Relaxed structures: YZn5

In YZn5, every Y atom was replaced by Ca or La. Each began in the structure of YZn5, and the atoms and the lattice relaxed within its symmetry.

YZn5 (P6/mmm), relaxed in LDA (Quantum ESPRESSO):
{"group": "P6/mmm", "cell": {"a": 5.141, "c": 4.059}, "sites": [["Y", "1a", 0, 0, 0], ["Zn", "2c", "1/3", "2/3", 0], ["Zn", "3g", 0, 0.5, 0.5]]}

CaZn5 (P6/mmm), relaxed in LDA (Quantum ESPRESSO):
{"group": "P6/mmm", "cell": {"a": 5.187, "c": 4.08}, "sites": [["Ca", "1a", 0, 0, 0], ["Zn", "2c", "1/3", "2/3", 0], ["Zn", "3g", 0, 0.5, 0.5]]}

LaZn5 (P6/mmm), relaxed in LDA (Quantum ESPRESSO):
{"group": "P6/mmm", "cell": {"a": 5.282, "c": 4.136}, "sites": [["La", "1a", 0, 0, 0], ["Zn", "2c", "1/3", "2/3", 0], ["Zn", "3g", 0, 0.5, 0.5]]}

CaZn5 (P6/mmm), held on the lattice of YZn5, relaxed in PBEsol (VASP):
{"group": "P6/mmm", "cell": {"a": 5.223, "c": 4.126}, "sites": [["Ca", "1a", 0, 0, 0], ["Zn", "2c", "1/3", "2/3", 0], ["Zn", "3g", 0, 0.5, 0.5]]}

CaZn5 (P6/mmm), held on the lattice of YZn5, relaxed in LDA (Quantum ESPRESSO):
{"group": "P6/mmm", "cell": {"a": 5.141, "c": 4.059}, "sites": [["Ca", "1a", 0, 0, 0], ["Zn", "2c", "1/3", "2/3", 0], ["Zn", "3g", 0, 0.5, 0.5]]}
